Relaxed structures: ZnGeN2

One point defect at a time was put into ZnGeN2: Zn-on-Ge antisite; N interstitial; H interstitial. The perfect cell has 36 atoms. Its lattice was held, and the atoms relaxed.

A neutral Zn-on-Ge antisite in ZnGeN2 (P3m1), 36-atom cell, spin-polarized, relaxed in PBEsol (Quantum ESPRESSO):
{"group": "R3m", "cell": {"a": 9.508, "c": 15.858}, "sites": [["Ge", "3a", 0, 0, 0.2174], ["Ge", "3a", 0, 0, 0.8832], ["Ge", "18c", 0.0008, 0.3377, 0.2173], ["N", "3a", 0, 0, 0.1033], ["N", "3a", 0, 0, 0.4289], ["N", "3a", 0, 0, 0.7694], ["N", "9b", 0.0966, 0.5483, 0.2633], ["N", "9b", 0.1089, 0.5545, 0.9267], ["N", "9b", 0.1105, 0.5553, 0.5939], ["N", "18c", 0.0002, 0.333, 0.4363], ["Zn", "3a", 0, 0, 0.5515], ["Zn", "9b", 0.1105, 0.5552, 0.3903], ["Zn", "9b", 0.1106, 0.2213, 0.3921], ["Zn", "9b", 0.1108, 0.5554, 0.7253]]}

A neutral N interstitial in ZnGeN2 (P3m1), 36-atom cell, spin-polarized, relaxed in PBEsol (Quantum ESPRESSO):
37
Lattice="-4.7538 -2.7446 5.2859 0 5.4892 5.2859 -4.7538 2.7446 -5.2859" pbc="T T T"
Zn -4.768 2.766 -2.801
N -4.206 2.232 -0.8
N -4.952 3.527 -0.798
Ge -7.92 0.949 0.105
Ge -1.62 0.948 0.069
Ge -3.201 3.674 0.072
Ge -4.771 6.405 0.068
Ge -4.713 0.789 0.164
Ge -6.456 3.807 0.165
N -7.918 0.95 1.888
N -1.632 0.94 1.86
N -3.221 3.661 1.874
N -4.783 6.396 1.859
N -4.788 0.891 1.955
N -6.405 3.69 1.956
Zn -6.381 0.001 2.643
Zn -3.17 0.025 2.648
Zn -7.972 2.755 2.644
Zn -4.798 2.752 2.582
Zn -1.641 2.753 2.61
Zn -6.345 5.524 2.648
Zn -3.217 5.483 2.61
N -6.284 0.05 4.685
N -3.2 0.04 4.707
N -7.88 2.815 4.685
N -4.769 2.768 4.706
N -1.68 2.852 4.69
N -3.153 5.402 4.69
N -6.347 5.491 4.707
Ge -4.775 0.935 5.418
Ge -6.359 3.68 5.418
Ge -3.19 3.68 5.441
N -4.795 0.93 7.218
N -6.374 3.665 7.218
N -3.198 3.676 7.242
Zn -4.784 2.76 7.915
N -4.759 2.774 9.973

A neutral H interstitial in ZnGeN2 (P3m1), 36-atom cell, relaxed in PBEsol (Quantum ESPRESSO):
37
Lattice="-4.7538 -2.7446 5.2859 0 5.4892 5.2859 -4.7538 2.7446 -5.2859" pbc="T T T"
Zn -4.735 2.706 -2.681
N -4.737 2.705 -0.595
Ge -3.152 3.62 -0.012
Ge -7.908 0.874 0.134
Ge -4.739 0.878 0.144
Ge -1.569 0.864 0.101
Ge -6.32 3.616 0.144
Ge -4.748 6.369 0.101
N -3.054 3.676 1.829
N -1.593 0.801 1.881
N -7.901 0.878 1.923
N -4.711 0.917 1.928
N -6.272 3.621 1.928
H -2.142 4.203 1.913
N -4.813 6.379 1.881
Zn -3.171 -0.074 2.633
Zn -6.294 -0.039 2.593
Zn -7.891 2.728 2.593
Zn -4.692 2.731 2.649
Zn -6.361 5.45 2.633
Zn -1.457 2.511 2.687
Zn -3.265 5.642 2.687
N -6.313 -0.051 4.662
N -3.146 -0.041 4.701
N -7.911 2.718 4.662
N -4.733 2.707 4.69
N -1.575 2.694 4.69
N -3.165 5.449 4.69
N -6.319 5.455 4.701
Ge -4.736 0.868 5.4
Ge -6.328 3.624 5.4
Ge -3.161 3.615 5.412
N -4.781 0.861 7.194
N -6.356 3.589 7.194
N -3.184 3.601 7.192
Zn -4.749 2.698 7.91
N -4.737 2.705 9.966
